Tetragonal NaPAsI from first principles

This crystal was built from AgSbAsI (Pmc21; itself made from SnS by substitution) by replacing Sb by P, then replacing Ag by Na.

How was it computed?
Structure relaxed by PBEsol in the program GPAW. Also run on that structure: the hybrid HSEsol (VASP) and PBEsol+SOC (VASP).

Computing times, on virtual CPUs of a shared server
Method | k-points | One run
PBEsol (GPAW) | 12×9×7 | 2 min on 2 CPUs
PBEsol+SOC (VASP) | 12×9×7 | not given
r2SCAN+rVV10 (VASP) | 12×9×7 | not given
HSEsol (VASP) | 7×5×4 | not given
One run is the wall time to compute the 4-atom cell from scratch, at fixed geometry with those k-points, plus any analysis of its bands, orbitals and charges, which differs between methods.

An atom moved by 1.4 Å as the cell relaxed, so its bonds may not be those that it was built with. The cell's proportions changed by 27% as it relaxed. The HSEsol k-mesh misses a band edge, which was reached by a step of 0.09 eV along the PBEsol bands. The formation energy's elemental references include the I2 molecule and orthorhombic P.

What does the calculation predict?
Property | Method and value
Band gap (eV) | PBEsol gives 0.71, HSEsol gives 1.30, PBEsol+SOC gives 0.55
Formation energy (eV/atom) | PBEsol gives −0.217
Volume per atom (Å³) | PBEsol gives 28.98
Harmonic-mean electron mass (m_e) | PBEsol gives 0.272, PBEsol+SOC gives 0.264
Harmonic-mean hole mass (m_e) | PBEsol gives 0.89, PBEsol+SOC gives 0.86
Highest TO phonon at Γ (cm⁻¹) | PBEsol gives 508

In PBEsol the gap is indirect; the valence edge is mainly P p and I p. The machine-learned potential PET-MAD-S 1.6 has no result, as it relaxes the parent to another structure.

What is known of its stability?
At 0 K, PBEsol finds no imaginary vibration at the zone centre.

Where are the atoms?
The crystal is tetragonal (P4mm). Its primitive cell in POSCAR format:
NaPAsI
1.0
4.3027 0 0
0 -4.3031 0
0 0 -6.2605
As Na P I
1 1 1 1
Direct
0 0.5 0.1293
0.5 0 0.453
0 0.5 0.4642
0.5 0 0.9535

Na has 2 I at 3.13 and 4 P at 3.04 Å.